Relaxed structures: Sc2AsS

In Sc2AsS, every S atom was replaced by O, Se or Te. Each began in the structure of Sc2AsS, and the atoms and the lattice relaxed within its symmetry.

Sc2AsS (R-3m), relaxed in LDA (VASP):
{"group": "R-3m", "cell": {"a": 3.706, "c": 18.145}, "sites": [["As", "3a", 0, 0, 0], ["S", "3b", 0, 0, 0.5], ["Sc", "6c", 0, 0, 0.2482]]}

Sc2AsS (R-3m), relaxed in LAK (VASP):
{"group": "R-3m", "cell": {"a": 3.822, "c": 18.728}, "sites": [["As", "3a", 0, 0, 0], ["S", "3b", 0, 0, 0.5], ["Sc", "6c", 0, 0, 0.2499]]}

Sc2AsS (R-3m), relaxed in TM (VASP):
{"group": "R-3m", "cell": {"a": 3.765, "c": 18.442}, "sites": [["As", "3a", 0, 0, 0], ["S", "3b", 0, 0, 0.5], ["Sc", "6c", 0, 0, 0.2493]]}

Sc2AsO (R-3m), relaxed in LDA (VASP):
{"group": "R-3m", "cell": {"a": 3.421, "c": 17.233}, "sites": [["As", "3a", 0, 0, 0], ["O", "3b", 0, 0, 0.5], ["Sc", "6c", 0, 0, 0.2352]]}

Sc2AsO (R-3m), relaxed in LAK (VASP):
{"group": "R-3m", "cell": {"a": 3.554, "c": 17.478}, "sites": [["As", "3a", 0, 0, 0], ["O", "3b", 0, 0, 0.5], ["Sc", "6c", 0, 0, 0.2375]]}

Sc2AsO (R-3m), relaxed in TM (VASP):
{"group": "R-3m", "cell": {"a": 3.497, "c": 17.387}, "sites": [["As", "3a", 0, 0, 0], ["O", "3b", 0, 0, 0.5], ["Sc", "6c", 0, 0, 0.2366]]}

Sc2AsSe (R-3m), relaxed in LDA (VASP):
{"group": "R-3m", "cell": {"a": 3.786, "c": 18.639}, "sites": [["As", "3a", 0, 0, 0], ["Sc", "6c", 0, 0, 0.2536], ["Se", "3b", 0, 0, 0.5]]}

Sc2AsSe (R-3m), relaxed in LAK (VASP):
{"group": "R-3m", "cell": {"a": 3.904, "c": 19.289}, "sites": [["As", "3a", 0, 0, 0], ["Sc", "6c", 0, 0, 0.2555], ["Se", "3b", 0, 0, 0.5]]}

Sc2AsSe (R-3m), relaxed in TM (VASP):
{"group": "R-3m", "cell": {"a": 3.84, "c": 18.963}, "sites": [["As", "3a", 0, 0, 0], ["Sc", "6c", 0, 0, 0.2546], ["Se", "3b", 0, 0, 0.5]]}

Sc2AsTe (R-3m), relaxed in LDA (VASP):
{"group": "R-3m", "cell": {"a": 3.897, "c": 19.637}, "sites": [["As", "3a", 0, 0, 0], ["Sc", "6c", 0, 0, 0.2615], ["Te", "3b", 0, 0, 0.5]]}

Sc2AsTe (R-3m), relaxed in LAK (VASP):
{"group": "R-3m", "cell": {"a": 4.033, "c": 20.259}, "sites": [["As", "3a", 0, 0, 0], ["Sc", "6c", 0, 0, 0.2628], ["Te", "3b", 0, 0, 0.5]]}

Sc2AsTe (R-3m), relaxed in TM (VASP):
{"group": "R-3m", "cell": {"a": 3.953, "c": 19.901}, "sites": [["As", "3a", 0, 0, 0], ["Sc", "6c", 0, 0, 0.262], ["Te", "3b", 0, 0, 0.5]]}

Sc2AsSe (R-3m), held on the lattice of Sc2AsS, relaxed in r2SCAN (our DFT code):
{"group": "R-3m", "cell": {"a": 3.784, "c": 18.519}, "sites": [["As", "3a", 0, 0, 0], ["Sc", "6c", 0, 0, 0.2538], ["Se", "3b", 0, 0, 0.5]]}

Sc2AsSe (R-3m), held on the lattice of Sc2AsS, relaxed in PBEsol (our DFT code):
{"group": "R-3m", "cell": {"a": 3.737, "c": 18.292}, "sites": [["As", "3a", 0, 0, 0], ["Sc", "6c", 0, 0, 0.2531], ["Se", "3b", 0, 0, 0.5]]}

Sc2AsSe (R-3m), held on the lattice of Sc2AsS, relaxed in LDA (VASP):
{"group": "R-3m", "cell": {"a": 3.706, "c": 18.146}, "sites": [["As", "3a", 0, 0, 0], ["Sc", "6c", 0, 0, 0.2528], ["Se", "3b", 0, 0, 0.5]]}

Sc2AsSe (R-3m), held on the lattice of Sc2AsS, relaxed in LAK (VASP):
{"group": "R-3m", "cell": {"a": 3.822, "c": 18.728}, "sites": [["As", "3a", 0, 0, 0], ["Sc", "6c", 0, 0, 0.2543], ["Se", "3b", 0, 0, 0.5]]}

Sc2AsSe (R-3m), held on the lattice of Sc2AsS, relaxed in TM (VASP):
{"group": "R-3m", "cell": {"a": 3.765, "c": 18.442}, "sites": [["As", "3a", 0, 0, 0], ["Sc", "6c", 0, 0, 0.2535], ["Se", "3b", 0, 0, 0.5]]}
